Relaxed structures: TiMo3CN3

In TiMo3CN3, one C atom in 4 was replaced by O or P. All runs used one cell of 32 atoms, in which the atoms and the lattice relaxed.

O substituting for C in TiMo3CN3 (P3m1), 1 in 4, relaxed in PBEsol (VASP):
{"group": "P3m1", "cell": {"a": 5.698, "c": 11.192}, "sites": [["C", "3d", 0.5001, 0.0003, 0.6299], ["Mo", "1b", "1/3", "2/3", 0.2471], ["Mo", "1b", "1/3", "2/3", 0.5021], ["Mo", "1b", "1/3", "2/3", 0.7531], ["Mo", "3d", 0.3319, 0.166, 0.247], ["Mo", "3d", 0.3365, 0.1682, 0.7539], ["Mo", "3d", 0.3491, 0.1746, 0.4994], ["N", "1a", 0, 0, 0.8747], ["N", "1c", "2/3", "1/3", 0.1259], ["N", "1c", "2/3", "1/3", 0.3707], ["N", "3d", 0.1664, 0.3329, 0.3676], ["N", "3d", 0.1668, 0.3336, 0.1243], ["N", "3d", 0.5018, 0.0035, 0.8758], ["O", "1a", 0, 0, 0.6291], ["Ti", "1b", "1/3", "2/3", 0.0005], ["Ti", "3d", 0.3333, 0.1666, 0.001]]}

P substituting for C in TiMo3CN3 (P3m1), 1 in 4, relaxed in PBEsol (VASP):
{"group": "P3m1", "cell": {"a": 5.757, "c": 11.261}, "sites": [["C", "3d", 0.501, 0.002, 0.6297], ["Mo", "1b", "1/3", "2/3", 0.2466], ["Mo", "1b", "1/3", "2/3", 0.5011], ["Mo", "1b", "1/3", "2/3", 0.7529], ["Mo", "3d", 0.332, 0.166, 0.2457], ["Mo", "3d", 0.3453, 0.1727, 0.7591], ["Mo", "3d", 0.3571, 0.1786, 0.496], ["N", "1a", 0, 0, 0.8793], ["N", "1c", "2/3", "1/3", 0.1243], ["N", "1c", "2/3", "1/3", 0.3601], ["N", "3d", 0.0033, 0.5017, 0.8799], ["N", "3d", 0.1669, 0.3337, 0.1245], ["N", "3d", 0.1678, 0.3356, 0.3658], ["P", "1a", 0, 0, 0.6251], ["Ti", "1b", "1/3", "2/3", 0.0011], ["Ti", "3d", 0.3319, 0.166, 0.0024]]}
